Relaxed structures: HfSe3

In HfSe3, one Se atom in 24 (site 1 of 3) was replaced by Co, Ni or Ge. All runs used one cell of 32 atoms, in which the atoms and the lattice relaxed.

HfSe3 (P21/m), relaxed in r2SCAN+rVV10:
{"group": "P2_1/m", "cell": {"a": 5.403, "b": 3.725, "c": 9.463, "beta": 97.64}, "sites": [["Hf", "2e", 0.214, 0.75, 0.3435], ["Se", "2e", 0.047, 0.75, 0.8258], ["Se", "2e", 0.2627, 0.25, 0.5531], ["Se", "2e", 0.3885, 0.25, 0.1693]]}

Co substituting for Se (site 1 of 3) in HfSe3 (P21/m), 1 in 24, spin-polarized, relaxed in r2SCAN+rVV10:
32
Lattice="-5.2882 7.4467 -0.0071 -5.2882 -7.4467 -0.0071 4.0867 0 9.4136" pbc="T T T"
Se -3.393 -2.796 1.629
Se -8.681 0.934 1.622
Se -3.391 0.927 1.627
Se -3.391 4.658 1.627
Se -5.911 -2.778 1.663
Se -5.91 0.938 1.665
Se -0.622 0.916 1.67
Se -5.91 4.647 1.665
Hf -4.643 -4.654 3.164
Hf 0.642 -0.955 3.176
Hf -4.646 -0.906 3.169
Hf -4.639 2.792 3.189
Se -2.001 -1.01 4.226
Se -7.289 -0.852 4.219
Se -2.001 2.792 4.217
Se -2.012 -4.654 4.293
Se -4.625 -2.803 5.242
Se -4.631 0.94 5.222
Se 0.663 0.941 5.249
Se -4.631 4.645 5.222
Hf -2.002 0.851 6.124
Hf -2.002 4.734 6.124
Hf -1.985 -6.503 6.271
Hf -1.985 -2.805 6.271
Co 0.123 2.792 6.737
Se -0.714 -4.654 7.762
Se -6.087 -0.966 7.809
Se -0.799 -0.896 7.816
Se 2.136 -0.983 7.878
Se -3.152 -0.879 7.871
Se -1.907 2.792 7.924
Se -3.149 -4.654 8.057

Co substituting for Se (site 1 of 3) in HfSe3 (P21/m), 1 in 24, spin-polarized, relaxed in rVV10:
32
Lattice="-5.3765 7.5361 -0.022 -5.3765 -7.5361 -0.022 4.1813 0 9.4914" pbc="T T T"
Se -5.989 -2.812 1.639
Se -3.426 -2.831 1.597
Se -8.803 0.947 1.575
Se -3.421 0.941 1.599
Se -5.99 0.954 1.635
Se -5.99 4.698 1.635
Se -3.421 4.711 1.599
Se -0.613 0.928 1.661
Hf -4.697 -4.71 3.158
Hf 0.671 -0.972 3.179
Hf -4.705 -0.912 3.157
Hf -4.695 2.826 3.187
Se -2.019 -1.025 4.247
Se -7.395 -0.859 4.225
Se -2.013 2.826 4.246
Se -2.025 -4.71 4.316
Se -4.68 -2.84 5.28
Se -4.69 0.949 5.254
Se 0.696 0.956 5.302
Se -4.69 4.703 5.254
Hf -2.023 0.848 6.186
Hf -2.023 4.804 6.186
Hf -2.004 -6.575 6.345
Hf -2.004 -2.845 6.345
Co 0.075 2.826 6.765
Se -0.708 -4.71 7.849
Se -6.154 -0.973 7.863
Se -3.214 -0.895 7.949
Se -0.777 -0.911 7.885
Se 2.162 -0.989 7.971
Se -1.939 2.826 8.009
Se -3.266 -4.71 8.081

Ni substituting for Se (site 1 of 3) in HfSe3 (P21/m), 1 in 24, relaxed in r2SCAN+rVV10:
32
Lattice="-5.3745 7.4655 0.0111 -5.3745 -7.4655 0.0111 4.1216 0 9.3654" pbc="T T T"
Se -3.55 -2.8 1.62
Se -8.924 0.934 1.631
Se -3.543 0.959 1.637
Se -3.543 4.64 1.637
Se -5.907 -2.81 1.698
Se -5.907 0.942 1.7
Se -0.532 0.943 1.686
Se -5.907 4.657 1.7
Hf -4.707 -0.916 3.242
Hf 0.668 -0.95 3.231
Hf -4.685 -4.666 3.285
Hf -4.713 2.8 3.291
Se -2.024 -1.016 4.213
Se -7.399 -0.85 4.224
Se -1.974 2.8 4.241
Se -2.023 -4.666 4.266
Se 0.711 0.863 5.242
Se -4.663 -2.729 5.254
Se -4.697 0.95 5.272
Se -4.697 4.649 5.272
Hf -2.06 0.808 6.15
Ni -0.208 2.8 6.193
Hf -2.06 4.791 6.15
Hf -2.026 -6.473 6.291
Hf -2.026 -2.859 6.291
Se -3.524 -4.666 7.636
Se -6.193 -0.951 7.808
Se -0.819 -0.916 7.797
Se -0.863 -4.666 7.86
Se -3.175 -0.928 7.914
Se 2.2 -0.938 7.903
Se -1.895 2.8 7.859

Ni substituting for Se (site 1 of 3) in HfSe3 (P21/m), 1 in 24, relaxed in rVV10:
32
Lattice="-5.4307 7.547 -0.0394 -5.4307 -7.547 -0.0394 4.253 0 9.4603" pbc="T T T"
Se -8.919 0.952 1.52
Se -5.936 -2.84 1.636
Se -3.488 -2.838 1.559
Se -5.939 0.953 1.622
Se -3.479 0.969 1.573
Se -5.939 4.707 1.622
Se -3.479 4.691 1.573
Se -0.505 0.953 1.676
Hf -4.684 -4.717 3.227
Hf 0.733 -0.965 3.21
Hf -4.698 -0.922 3.171
Hf -4.709 2.83 3.219
Se -1.994 -1.026 4.213
Se -7.425 -0.861 4.174
Se -1.956 2.83 4.243
Se -1.999 -4.717 4.276
Se -4.667 -2.759 5.251
Se 0.764 0.872 5.29
Se -4.707 0.96 5.254
Se -4.707 4.701 5.254
Hf -2.055 0.807 6.195
Hf -2.055 4.854 6.195
Hf -2.005 -6.554 6.342
Hf -2.005 -2.88 6.342
Ni -0.178 2.83 6.292
Se -3.509 -4.717 7.728
Se -6.209 -0.962 7.825
Se -0.811 -4.717 7.923
Se -3.235 -0.94 7.949
Se -0.778 -0.924 7.864
Se -1.925 2.83 7.937
Se 2.196 -0.947 7.989

Ge substituting for Se (site 1 of 3) in HfSe3 (P21/m), 1 in 24, relaxed in r2SCAN+rVV10:
32
Lattice="-5.2869 7.3984 -0.0111 -5.2869 -7.3984 -0.0111 4.0915 0 9.3764" pbc="T T T"
Se -5.912 -2.773 1.625
Se -3.346 -2.775 1.603
Se -8.632 0.922 1.592
Se -3.345 0.932 1.607
Se -0.625 0.919 1.636
Se -5.912 0.951 1.602
Se -5.912 4.594 1.602
Se -3.345 4.612 1.607
Hf -4.603 -4.626 3.096
Hf 0.638 -0.962 3.089
Hf -4.649 -0.892 3.078
Hf -4.623 2.772 3.16
Se -2.003 -0.993 4.233
Se -7.29 -0.86 4.222
Se -1.943 2.772 4.24
Se -1.952 -4.626 4.318
Se -4.616 0.863 5.137
Se -4.616 4.682 5.137
Se -4.561 -2.823 5.223
Se 0.726 0.969 5.234
Hf -2.062 0.831 6.152
Hf -2.062 4.714 6.152
Hf -1.835 -2.78 6.327
Hf -7.122 0.926 6.316
Ge 0.093 2.772 6.838
Se -0.339 -4.626 7.787
Se -5.962 -1.088 7.797
Se -3.217 -0.966 7.81
Se 2.07 -0.887 7.821
Se -0.675 -0.766 7.808
Se -3.154 2.772 7.752
Se -3.123 -4.626 7.991

Ge substituting for Se (site 1 of 3) in HfSe3 (P21/m), 1 in 24, relaxed in rVV10:
32
Lattice="-5.3982 7.5052 -0.0358 -5.3982 -7.5052 -0.0358 4.2213 0 9.4991" pbc="T T T"
Se -8.821 0.941 1.542
Se -6.001 -2.81 1.611
Se -3.423 -2.821 1.578
Se -3.416 0.937 1.576
Se -0.603 0.929 1.646
Se -5.997 0.964 1.576
Se -5.997 4.661 1.576
Se -3.416 4.688 1.576
Hf -4.696 -4.693 3.126
Hf 0.666 -0.968 3.139
Hf -4.732 -0.912 3.103
Hf -4.697 2.812 3.165
Se -2.032 -1.037 4.242
Se -7.43 -0.844 4.206
Se -1.981 2.812 4.243
Se -1.983 -4.693 4.336
Se -4.694 0.883 5.173
Se -4.694 4.741 5.173
Se -4.675 -2.886 5.281
Se 0.724 1.006 5.317
Hf -2.084 0.825 6.173
Hf -2.084 4.799 6.173
Hf -1.86 -6.54 6.386
Hf -1.86 -2.845 6.386
Ge 0.066 2.812 7.15
Se -2.984 2.812 7.805
Se -0.355 -4.693 7.862
Se -6.096 -1.097 7.858
Se -3.258 -0.981 7.887
Se 2.14 -0.9 7.923
Se -0.698 -0.783 7.893
Se -3.027 -4.693 8.111
